Relaxed structures: HfNiSi2

Films of HfNiSi2 with (100) faces were cut to different thicknesses. Each has the bulk's composition, and bare surfaces. Indices refer to the conventional cell of the ordered crystal (Pmn21). The in-plane lattice was held at the bulk's, and all atoms relaxed.

The (100) surface of HfNiSi2 (Pmn21), 3.9 Å film, relaxed in PBE (VASP):
8
Lattice="5.6935 0 0 0 5.1707 0 0 0 14.9286" pbc="T T F"
Si 5.041 2.109 6.299
Si 1.331 0.597 6.431
Ni 5.137 4.456 6.541
Hf 2.239 3.179 6.764
Hf 3.455 0.594 8.165
Ni 0.556 1.871 8.387
Si 4.363 3.182 8.497
Si 0.652 4.695 8.63

The (100) surface of HfNiSi2 (Pmn21), 5.8 Å film, relaxed in PBE (VASP):
12
Lattice="5.6935 0 0 0 5.1707 0 0 0 16.8572" pbc="T T F"
Si 4.944 2.011 6.342
Si 1.35 0.654 6.354
Ni 5.115 4.451 6.56
Hf 2.304 3.209 6.725
Hf 3.407 0.669 8.429
Ni 0.603 1.842 8.429
Si 4.347 3.24 8.429
Si 0.778 4.625 8.429
Hf 2.304 3.209 10.132
Ni 5.115 4.451 10.297
Si 1.35 0.654 10.503
Si 4.944 2.011 10.515

The (100) surface of HfNiSi2 (Pmn21), 7.7 Å film, relaxed in PBE (VASP):
16
Lattice="5.6935 0 0 0 5.1707 0 0 0 18.7859" pbc="T T F"
Si 1.353 0.646 6.379
Si 4.975 2.027 6.353
Ni 5.148 4.43 6.565
Hf 2.301 3.205 6.682
Hf 3.371 0.71 8.38
Si 4.277 3.299 8.422
Si 0.801 4.515 8.436
Ni 0.587 1.851 8.45
Si 4.893 1.929 10.349
Ni 5.107 4.436 10.335
Si 1.416 0.714 10.364
Hf 2.323 3.295 10.406
Hf 3.393 0.62 12.104
Ni 0.546 1.845 12.22
Si 4.341 3.231 12.406
Si 0.719 4.613 12.433
